Crystal record: MgAg4Sn (F-43m)

MgAg4Sn was modelled from MgCu4Sn (F-43m) by replacing Cu by Ag.

Method
We optimised the atoms and lattice with plane-wave PBE in GPAW, keeping the symmetry. For comparison we relaxed it with the machine-learned potential SevenNet-0.

Computing times, on virtual CPUs of a shared server
Method | k-points | One run
PBE (GPAW) | 9×9×9 | 2.2 min on 2 CPUs
SevenNet-0 | n/a | under 1 s on 1 CPU
One run is the wall time to compute the 6-atom cell from scratch, at fixed geometry with those k-points, plus any analysis of its bands, orbitals and charges, which differs between methods.

A machine-learned potential finds that this structure, once disturbed, distorts and gains at least 16 meV per atom. The density of states is a broadened average over interpolated bands, and can be 20% or more from the value at the Fermi level itself. The orbitals' densities at the program's own Fermi level add up to more than the PBE density of states. Two such values in three are over 10% too low, and some by half.

Structure
The crystal is cubic (F-43m). Its primitive cell in fractional coordinates:
a, b, c = 5.551, 5.551, 5.551 Å; α, β, γ = 60°, 60°, 60°
Mg 0.25 0.25 0.25
Ag 0.6246 0.6246 0.1261
Ag 0.6246 0.6246 0.6246
Ag 0.6246 0.1261 0.6246
Ag 0.1261 0.6246 0.6246
Sn 0 0 0

Properties
Property | Method and value
Formation energy (eV/atom) | PBE gives −0.046, SevenNet-0 gives −0.048
Volume per atom (Å³) | PBE gives 20.16, SevenNet-0 gives 20.50
Bulk modulus (GPa) | SevenNet-0 gives 72
Density of states at E_F (states/eV per atom) | PBE gives 0.18

It has no band gap in PBE.

Stability
At 0 K, SevenNet-0 finds it unstable, with imaginary vibration at the zone centre (down to 34i cm⁻¹).